Relaxed structures: Ta3NbMn2

The outermost plane of Mn on both faces of a (110) film of Ta3NbMn2 was replaced by Ti, Co or Re. The film has 24 atoms in its cell. They relaxed, at the in-plane lattice that an earlier step gave it.

A (110) film of Ta3NbMn2, about 9 Å thick ({110} on the underlying cubic axes), relaxed in PBEsol:
24
Lattice="9.5562 0 0 0 4.36 0 0 0 19.5437" pbc="T T F"
Nb 4.778 0 6.387
Ta 2.954 2.18 6.531
Ta 6.602 2.18 6.531
Ta 0 2.18 6.58
Mn 1.536 0 6.733
Mn 8.02 0 6.733
Nb 4.778 2.18 8.626
Ta 0 0 8.699
Ta 3.043 0 8.66
Ta 6.513 0 8.66
Mn 1.529 2.18 8.678
Mn 8.027 2.18 8.678
Ta 0 2.18 10.845
Mn 1.529 0 10.865
Nb 4.778 0 10.918
Mn 8.027 0 10.865
Ta 3.043 2.18 10.883
Ta 6.513 2.18 10.883
Mn 1.536 2.18 12.811
Mn 8.02 2.18 12.811
Ta 0 0 12.964
Ta 2.954 0 13.012
Ta 6.602 0 13.012
Nb 4.778 2.18 13.157

A (110) film of Ta3NbMn2, about 9 Å thick ({110} on the underlying cubic axes), relaxed in r2SCAN:
24
Lattice="9.5562 0 0 0 4.36 0 0 0 19.5437" pbc="T T F"
Nb 4.778 0 6.286
Ta 0 2.18 6.53
Ta 2.958 2.18 6.499
Ta 6.599 2.18 6.499
Mn 1.541 0 6.686
Mn 8.015 0 6.686
Ta 3.035 0 8.645
Ta 6.522 0 8.645
Nb 4.778 2.18 8.62
Ta 0 0 8.683
Mn 1.522 2.18 8.671
Mn 8.034 2.18 8.671
Mn 1.522 0 10.873
Nb 4.778 0 10.924
Mn 8.034 0 10.873
Ta 0 2.18 10.86
Ta 3.035 2.18 10.898
Ta 6.522 2.18 10.898
Mn 1.541 2.18 12.857
Mn 8.015 2.18 12.857
Ta 0 0 13.014
Ta 2.958 0 13.045
Ta 6.599 0 13.045
Nb 4.778 2.18 13.258

A (110) film of Ta3NbMn2, about 9 Å thick ({110} on the underlying cubic axes), with Ti for the outermost Mn, relaxed in PBEsol:
24
Lattice="9.5562 0 0 0 4.36 0 0 0 19.7709" pbc="T T F"
Ti 1.566 0 6.5
Nb 4.778 0 6.5
Ti 7.99 0 6.5
Ta 3.128 2.18 6.595
Ta 6.429 2.18 6.595
Ta 0 2.18 6.743
Ta 0 0 8.842
Ta 3.046 0 8.796
Ta 6.51 0 8.796
Mn 1.548 2.18 8.788
Nb 4.778 2.18 8.767
Mn 8.009 2.18 8.788
Ta 0 2.18 10.929
Mn 1.548 0 10.983
Nb 4.778 0 11.004
Mn 8.009 0 10.983
Ta 3.046 2.18 10.975
Ta 6.51 2.18 10.975
Ta 0 0 13.028
Ta 3.128 0 13.176
Ta 6.429 0 13.176
Ti 1.566 2.18 13.271
Nb 4.778 2.18 13.271
Ti 7.99 2.18 13.271

A (110) film of Ta3NbMn2, about 9 Å thick ({110} on the underlying cubic axes), with Ti for the outermost Mn, relaxed in r2SCAN:
24
Lattice="9.5562 0 0 0 4.36 0 0 0 19.7709" pbc="T T F"
Ti 1.562 0 6.427
Nb 4.778 0 6.446
Ti 7.995 0 6.427
Ta 3.134 2.18 6.551
Ta 6.422 2.18 6.551
Ta 0 2.18 6.698
Ta 0 0 8.826
Ta 3.036 0 8.787
Ta 6.52 0 8.787
Mn 1.541 2.18 8.776
Nb 4.778 2.18 8.756
Mn 8.016 2.18 8.776
Ta 0 2.18 10.945
Mn 1.541 0 10.995
Nb 4.778 0 11.015
Mn 8.016 0 10.995
Ta 3.036 2.18 10.984
Ta 6.52 2.18 10.984
Ta 0 0 13.073
Ta 3.134 0 13.22
Ta 6.422 0 13.22
Ti 1.562 2.18 13.344
Nb 4.778 2.18 13.325
Ti 7.995 2.18 13.344

A (110) film of Ta3NbMn2, about 9 Å thick ({110} on the underlying cubic axes), with Co for the outermost Mn, relaxed in PBEsol:
24
Lattice="9.5562 0 0 0 4.36 0 0 0 19.7709" pbc="T T F"
Nb 4.778 0 6.427
Ta 0 2.18 6.715
Ta 3.006 2.18 6.656
Ta 6.55 2.18 6.656
Co 1.489 0 6.861
Co 8.067 0 6.861
Nb 4.778 2.18 8.742
Ta 0 0 8.835
Ta 3.063 0 8.767
Ta 6.493 0 8.767
Mn 1.506 2.18 8.778
Mn 8.05 2.18 8.778
Ta 0 2.18 10.936
Mn 1.506 0 10.992
Nb 4.778 0 11.029
Mn 8.05 0 10.992
Ta 3.063 2.18 11.004
Ta 6.493 2.18 11.004
Co 1.489 2.18 12.91
Co 8.067 2.18 12.91
Ta 0 0 13.056
Ta 3.006 0 13.115
Ta 6.55 0 13.115
Nb 4.778 2.18 13.344

A (110) film of Ta3NbMn2, about 9 Å thick ({110} on the underlying cubic axes), with Co for the outermost Mn, relaxed in r2SCAN:
24
Lattice="9.5562 0 0 0 4.36 0 0 0 19.7709" pbc="T T F"
Nb 4.778 0 6.363
Ta 3.006 2.18 6.616
Ta 6.55 2.18 6.616
Ta 0 2.18 6.662
Co 1.481 0 6.841
Co 8.075 0 6.841
Nb 4.778 2.18 8.724
Ta 0 0 8.826
Ta 3.056 0 8.758
Ta 6.5 0 8.758
Mn 1.505 2.18 8.766
Mn 8.051 2.18 8.766
Ta 0 2.18 10.945
Mn 1.505 0 11.004
Nb 4.778 0 11.047
Mn 8.051 0 11.004
Ta 3.056 2.18 11.013
Ta 6.5 2.18 11.013
Co 1.481 2.18 12.93
Co 8.075 2.18 12.93
Ta 0 0 13.109
Ta 3.006 0 13.155
Ta 6.55 0 13.155
Nb 4.778 2.18 13.408

A (110) film of Ta3NbMn2, about 9 Å thick ({110} on the underlying cubic axes), with Re for the outermost Mn, relaxed in PBEsol:
24
Lattice="9.5562 0 0 0 4.36 0 0 0 19.7709" pbc="T T F"
Nb 4.778 0 6.39
Ta 0 2.18 6.624
Ta 3.052 2.18 6.585
Ta 6.504 2.18 6.585
Re 1.572 0 6.682
Re 7.984 0 6.682
Nb 4.778 2.18 8.748
Ta 0 0 8.83
Ta 3.079 0 8.781
Ta 6.478 0 8.781
Mn 1.529 2.18 8.786
Mn 8.028 2.18 8.786
Ta 0 2.18 10.941
Mn 1.529 0 10.985
Nb 4.778 0 11.023
Mn 8.028 0 10.985
Ta 3.079 2.18 10.99
Ta 6.478 2.18 10.99
Ta 0 0 13.147
Re 1.572 2.18 13.089
Re 7.984 2.18 13.089
Ta 3.052 0 13.186
Ta 6.504 0 13.186
Nb 4.778 2.18 13.381

A (110) film of Ta3NbMn2, about 9 Å thick ({110} on the underlying cubic axes), with Re for the outermost Mn, relaxed in r2SCAN:
24
Lattice="9.5562 0 0 0 4.36 0 0 0 19.7709" pbc="T T F"
Nb 4.778 0 6.318
Re 1.573 0 6.648
Re 7.984 0 6.648
Ta 0 2.18 6.584
Ta 3.057 2.18 6.55
Ta 6.5 2.18 6.55
Nb 4.778 2.18 8.734
Ta 0 0 8.819
Ta 3.072 0 8.769
Ta 6.485 0 8.769
Mn 1.525 2.18 8.777
Mn 8.031 2.18 8.777
Mn 1.525 0 10.994
Nb 4.778 0 11.037
Mn 8.031 0 10.994
Ta 0 2.18 10.952
Ta 3.072 2.18 11.002
Ta 6.485 2.18 11.002
Re 1.573 2.18 13.123
Re 7.984 2.18 13.123
Ta 0 0 13.187
Ta 3.057 0 13.22
Ta 6.5 0 13.22
Nb 4.778 2.18 13.453
